RhPt2Al2 (P-3m1)

This crystal was derived from RhPt2Ga2 (P-3m1) by replacing Ga by Al.

Method
r2SCAN: meta-GGA DFT (our DFT code), gave the structure
HSE06: hybrid DFT (our DFT code), relaxed for itself
PBEsol: plane-wave DFT (our DFT code), relaxed for itself

Computing times, on virtual CPUs of a shared AMD EPYC server
Method | k-points | One run
r2SCAN (our DFT code) | 10×10×7 | 39 s on 1 CPU
PBEsol (our DFT code) | 10×10×7 | 25 s on 1 CPU
r2SCAN+SOC (our DFT code) | 10×10×7 | 62 s on 1 CPU
HSE06 (our DFT code) | 8×8×6 | 72 s on 2 CPUs
RPA@r2SCAN (VASP) | n/a | not given
PBEsol+DMFT (w2dynamics) | 14×14×10 | not given
One run is the wall time to compute the 5-atom cell from scratch, at fixed geometry with those k-points, plus any analysis of its bands, orbitals and charges, which differs between methods. The RPA's time for a cell covers about twenty starts of its program, on the primitive cell and several k-meshes, which count as one run. DMFT's k-points and times are for primitive cells, which can have fewer atoms, and one run covers its bands and all the iterations of its loop.

HSE06 tends to make a metal's bands too wide and its moments too large, so a GGA is often nearer to measurement. The density of states is a broadened average over interpolated bands, and can be 20% or more from the value at the Fermi level itself.

Structure
{"space_group": "P-3m1 (No. 164)", "abc_angstrom": [4.106, 4.106, 5.149], "angles": [90, 90, 120], "sites": [["Al", "2d", 0.6667, 0.3333, 0.1764], ["Rh", "1a", 0, 0, 0], ["Pt", "2d", 0.3333, 0.6667, 0.3344]]}

Properties
Formation energy (eV/atom): r2SCAN gives −0.944, HSE06 gives −1.079, PBEsol gives −0.846
Volume per atom (Å³): r2SCAN gives 15.03, HSE06 gives 14.93, PBEsol gives 14.91
Bulk modulus (GPa): HSE06 gives 190, PBEsol gives 190
Density of states at E_F (states/eV per atom): r2SCAN gives 0.21, HSE06 gives 0.17, PBEsol gives 0.22
Shear modulus (GPa): HSE06 gives 84, PBEsol gives 79
Debye temperature from elasticity (K): HSE06 gives 356, PBEsol gives 345

It has no band gap in r2SCAN, and the states at the Fermi level are mainly Pt d, Rh d and Al p. It has none in HSE06 either. The machine-learned potential SevenNet-l3i5 disagrees on the shear modulus, giving 45 GPa. Dynamical mean-field theory (PBEsol+DMFT in w2dynamics; U = 4.5 eV and J = 0.67 eV on Rh d) describes the paramagnet at 600 K. Such results depend on U and J. The paramagnet is a Fermi liquid. It has a mass enhancement of 1.0 and no large unscreened d moment.

Stability
At 0 K, r2SCAN finds no imaginary vibration at the zone centre. The RPA's numerical error is about 5 meV per atom in a crystal with a clear gap and 15 in one without, or at times three times that, so it doesn't resolve smaller differences. In RPA@r2SCAN (VASP), at the r2SCAN geometry, this crystal's formation energy from the elements is −0.857 eV/atom.